Mo2Ga3Si (Fdd2)

This crystal was derived from VSn2 (Fddd) by replacing Sn by Ga, then replacing 25% of the Ga by Si in an ordered pattern, then replacing V by Mo.

How was it computed?
We optimised the atoms and lattice with plane-wave r2SCAN in VASP, keeping the symmetry. For comparison we relaxed it with PBEsol (GPAW) and the machine-learned potential SevenNet-0.

Computing times, on virtual CPUs of a shared Intel Xeon server
Method | k-points | One run
r2SCAN (VASP) | 7×7×7 | not given
r2SCAN (GPAW) | 7×7×7 | 11 min on 8 CPUs
PBEsol (GPAW) | 7×7×7 | 2.7 min on 8 CPUs
SevenNet-0 | n/a | under 1 s on 1 CPU
One run is the wall time to compute the 12-atom cell from scratch, at fixed geometry with those k-points, plus any analysis of its bands, orbitals and charges, which differs between methods.

The density of states is a broadened average over interpolated bands, and can be 20% or more from the value at the Fermi level itself.

Where are the atoms?
The crystal is orthorhombic (Fdd2). Its primitive cell in POSCAR format:
Mo2Ga3Si
1.0
2.6103 4.6408 0
-2.6103 4.6408 0
2.6103 0 8.5186
Mo Si Ga
4 2 6
Direct
0.6479 0.8539 0.7539
0.6517 0.3501 0.7461
0.8539 0.6479 0.2461
0.3501 0.6517 0.2539
0.9139 0.9139 0.5
0.6639 0.6639 0
0.331 0.331 0
0.581 0.581 0.5
0.3307 0.1726 0.296
0.8767 0.1266 0.204
0.1726 0.3307 0.704
0.1266 0.8767 0.796

What does the calculation predict?
Property | Method and value
Formation energy (eV/atom) | r2SCAN gives −0.038, PBEsol gives −0.093, SevenNet-0 gives −0.259
Volume per atom (Å³) | r2SCAN gives 17.20, PBEsol gives 16.74, SevenNet-0 gives 16.08
Bulk modulus (GPa) | SevenNet-0 gives 99
Density of states within 0.4 eV of E_F (states/eV per atom) | r2SCAN gives 0.36, PBEsol gives 0.39

It has no band gap in r2SCAN, and the states at the Fermi level are mainly Mo d.

What is known of its stability?
At 0 K, SevenNet-0 finds no imaginary vibration in a supercell of 48 atoms.